Relaxed structures: MgCdGe2P4

In MgCdGe2P4, every Cd atom was replaced by Ca or Zn. Each began in the structure of MgCdGe2P4, and the atoms and the lattice relaxed within its symmetry.

MgCdGe2P4 (I-4), relaxed in optPBE-vdW (VASP):
{"group": "I-4", "cell": {"a": 5.817, "c": 10.9}, "sites": [["Cd", "2d", 0, 0.5, 0.75], ["Ge", "2b", 0, 0, 0.5], ["Ge", "2c", 0, 0.5, 0.25], ["Mg", "2a", 0, 0, 0], ["P", "8g", 0.2204, 0.2543, 0.3773]]}

MgCdGe2P4 (I-4), relaxed in r2SCAN+SOC (our DFT code):
{"group": "I-4", "cell": {"a": 5.758, "c": 10.728}, "sites": [["Cd", "2d", 0, 0.5, 0.75], ["Ge", "2b", 0, 0, 0.5], ["Ge", "2c", 0, 0.5, 0.25], ["Mg", "2a", 0, 0, 0], ["P", "8g", 0.2181, 0.2529, 0.3766]]}

MgCaGe2P4 (I-4), unstable to distortion according to a learned potential, relaxed in PBEsol (our DFT code):
{"group": "I-4", "cell": {"a": 6.348, "c": 8.79}, "sites": [["Ca", "2d", 0, 0.5, 0.75], ["Ge", "2b", 0, 0, 0.5], ["Ge", "2c", 0, 0.5, 0.25], ["Mg", "2a", 0, 0, 0], ["P", "8g", 0.1991, 0.2643, 0.3852]]}

MgCaGe2P4 (I-4), unstable to distortion according to a learned potential, relaxed in optPBE-vdW (VASP):
{"group": "I-4", "cell": {"a": 6.283, "c": 9.608}, "sites": [["Ca", "2d", 0, 0.5, 0.75], ["Ge", "2b", 0, 0, 0.5], ["Ge", "2c", 0, 0.5, 0.25], ["Mg", "2a", 0, 0, 0], ["P", "8g", 0.2025, 0.2644, 0.383]]}

MgCaGe2P4 (I-4), unstable to distortion according to a learned potential, relaxed in r2SCAN+SOC (our DFT code):
{"group": "I-4", "cell": {"a": 6.279, "c": 9.275}, "sites": [["Ca", "2d", 0, 0.5, 0.75], ["Ge", "2b", 0, 0, 0.5], ["Ge", "2c", 0, 0.5, 0.25], ["Mg", "2a", 0, 0, 0], ["P", "8g", 0.1983, 0.2645, 0.384]]}

MgZnGe2P4 (I-4), relaxed in optPBE-vdW (VASP):
{"group": "I-4", "cell": {"a": 5.65, "c": 10.913}, "sites": [["Ge", "2b", 0, 0, 0.5], ["Ge", "2c", 0, 0.5, 0.25], ["Mg", "2a", 0, 0, 0], ["P", "8g", 0.2348, 0.2422, 0.3718], ["Zn", "2d", 0, 0.5, 0.75]]}

MgZnGe2P4 (I-4), relaxed in r2SCAN+SOC (our DFT code):
{"group": "I-4", "cell": {"a": 5.586, "c": 10.761}, "sites": [["Ge", "2b", 0, 0, 0.5], ["Ge", "2c", 0, 0.5, 0.25], ["Mg", "2a", 0, 0, 0], ["P", "8g", 0.2329, 0.2407, 0.3711], ["Zn", "2d", 0, 0.5, 0.75]]}

MgZnGe2P4 (I-4), held on the lattice of MgCdGe2P4, relaxed in r2SCAN (our DFT code):
{"group": "I-4", "cell": {"a": 5.76, "c": 10.727}, "sites": [["Ge", "2b", 0, 0, 0.5], ["Ge", "2c", 0, 0.5, 0.25], ["Mg", "2a", 0, 0, 0], ["P", "8g", 0.2299, 0.2409, 0.3714], ["Zn", "2d", 0, 0.5, 0.75]]}

MgZnGe2P4 (I-4), held on the lattice of MgCdGe2P4, relaxed in PBEsol (our DFT code):
{"group": "I-4", "cell": {"a": 5.734, "c": 10.713}, "sites": [["Ge", "2b", 0, 0, 0.5], ["Ge", "2c", 0, 0.5, 0.25], ["Mg", "2a", 0, 0, 0], ["P", "8g", 0.2318, 0.2397, 0.3708], ["Zn", "2d", 0, 0.5, 0.75]]}

MgZnGe2P4 (I-4), held on the lattice of MgCdGe2P4, relaxed in optPBE-vdW (VASP):
{"group": "I-4", "cell": {"a": 5.817, "c": 10.899}, "sites": [["Ge", "2b", 0, 0, 0.5], ["Ge", "2c", 0, 0.5, 0.25], ["Mg", "2a", 0, 0, 0], ["P", "8g", 0.2323, 0.2425, 0.3722], ["Zn", "2d", 0, 0.5, 0.75]]}

MgZnGe2P4 (I-4), held on the lattice of MgCdGe2P4, relaxed in r2SCAN+SOC (our DFT code):
{"group": "I-4", "cell": {"a": 5.758, "c": 10.728}, "sites": [["Ge", "2b", 0, 0, 0.5], ["Ge", "2c", 0, 0.5, 0.25], ["Mg", "2a", 0, 0, 0], ["P", "8g", 0.23, 0.2409, 0.3714], ["Zn", "2d", 0, 0.5, 0.75]]}
